Computed properties of Sc4SiGeS2 (Cmmm)

This crystal was modelled from Y4SiGeTe2 (P2/m) by rearranging the Ge and Te atoms into a pattern of space group Cmmm, then replacing Te by S, then replacing Y by Sc.

How was it computed?
We optimised the atoms and lattice with plane-wave r2SCAN in VASP, keeping the symmetry. For comparison we relaxed it with PBEsol (GPAW) and the machine-learned potential PET-MAD-S 1.6.

Computing times, on virtual CPUs of a shared Intel Xeon server
Method | k-points | One run
r2SCAN (VASP) | 6×6×9 | not given
r2SCAN (GPAW) | 6×6×9 | 12 min on 8 CPUs
PBEsol (GPAW) | 6×6×9 | 5.8 min on 6 CPUs
OFR2 (VASP) | 6×6×9 | not given
PET-MAD-S 1.6 | n/a | under 1 s on 1 CPU
One run is the wall time to compute the 8-atom cell from scratch, at fixed geometry with those k-points, plus any analysis of its bands, orbitals and charges, which differs between methods.

The formation energy's elemental references include the S8 molecule. The density of states is a broadened average over interpolated bands, and can be 20% or more from the value at the Fermi level itself.

Where are the atoms?
The crystal is orthorhombic (Cmmm). Its primitive cell in JSON:
{"lattice_angstrom": [[2.2589, 0.0, -6.1696], [-6.5695, 0.0, -0.0931], [0.0, 3.7962, 0.0]], "species": ["Si", "S", "S", "Sc", "Sc", "Sc", "Sc", "Ge"], "fractional": [[0.0, 0.5, 0.5], [0.0, 0.0, 0.0], [0.5, 0.5, 0.0], [0.2485, 0.7485, 0.0], [0.7515, 0.2515, 0.0], [0.7509, 0.7491, 0.5], [0.2491, 0.2509, 0.5], [0.5, 0.0, 0.5]]}

What does the calculation predict?
Formation energy (eV/atom): r2SCAN gives −1.493, PBEsol gives −1.398, PET-MAD-S 1.6 gives −1.466
Volume per atom (Å³): r2SCAN gives 19.33, PBEsol gives 18.56, PET-MAD-S 1.6 gives 19.36
Bulk modulus (GPa): PET-MAD-S 1.6 gives 82
Density of states at E_F (states/eV per atom): r2SCAN gives 0.20, PBEsol gives 0.24

It has no band gap in r2SCAN, and the states at the Fermi level are mainly Sc d.

What is known of its stability?
At 0 K, PET-MAD-S 1.6 finds no imaginary vibration in a supercell of 64 atoms.